Cubic MgHfRuAu from first principles

MgHfRuAu was derived from MgHfRuRh (F-43m) by replacing Rh by Au.

Our DFT code relaxed the cell in r2SCAN, with our DFT code's soft PAW datasets, plane waves to 500 eV, Gaussian smearing of 0.1 eV. A copy was also relaxed with the hybrid HSE06 (our DFT code).

Computing times, on virtual CPUs of a shared Intel Xeon server
Method | k-points | One run
r2SCAN (our DFT code) | 11×11×11 | 64 s on 1 CPU
rSCAN (GPAW) | 11×11×11 | not given
HSE06 (our DFT code) | 9×9×9 | 79 s on 6 CPUs
One run is the wall time to compute the 4-atom cell from scratch, at fixed geometry with those k-points, plus any analysis of its bands, orbitals and charges, which differs between methods.

The plasma energy is the unscreened one, from the bands' slopes on the Fermi surface, which was sampled on a fine grid of its own, and not on the k-mesh. It is not the plasmon's energy, which is shifted by transitions between bands. Among metals that have been measured, Drude fits to optical data mostly come within 10% of such values for simple and noble metals. They are up to about 40% lower for transition metals and their compounds, and lower still for strongly correlated ones. Spin-orbit coupling can matter with Au and Hf: in tests on metals with 5d elements, it lowered the plasma energy by 5% typically and 17% at most. The product ρλ of resistivity and mean free path follows from the Fermi surface alone, which was sampled on a fine grid of its own, and not on the k-mesh. It assumes one mean free path λ for all electrons, and gives neither ρ nor λ by itself. The smaller it is, the less resistivity a thin film's or wire's surfaces add. As a guide to real films it is rough: among metals that have been measured, fits to resistivity against thickness match it for some, and are larger for most, at times tenfold. Spin-orbit coupling can matter with Au and Hf: in tests on W and Pt, it raised ρλ by 10 to 25%. HSE06 tends to make a metal's bands too wide and its moments too large, so a GGA is often nearer to measurement.

data_MgHfRuAu
_symmetry_space_group_name_H-M 'F-43m'
_symmetry_Int_Tables_number 216
_cell_length_a 6.481
_cell_length_b 6.481
_cell_length_c 6.481
_cell_angle_alpha 90
_cell_angle_beta 90
_cell_angle_gamma 90
loop_
_atom_site_label
_atom_site_fract_x
_atom_site_fract_y
_atom_site_fract_z
Mg1 0 0 0
Ru1 0.25 0.25 0.25
Au1 0.25 0.25 0.75
Hf1 0 0 0.5

Formation energy (eV/atom): r2SCAN gives −0.446, HSE06 gives −0.464
Volume per atom (Å³): r2SCAN gives 17.01, HSE06 gives 17.00
Drude plasma energy (mean over directions), in eV: r2SCAN gives 5.46
Resistivity times mean free path, ρλ (mean over directions), in 10⁻¹⁶ Ω m²: r2SCAN gives 10.7

It has no band gap in r2SCAN, and the states at the Fermi level are mainly Ru d and Hf d. It has none in HSE06 either.

At 0 K, PBEsol in our DFT code finds almost no stiffness against one strain, though BEEF-vdW in the program VASP finds no imaginary vibration at the zone centre.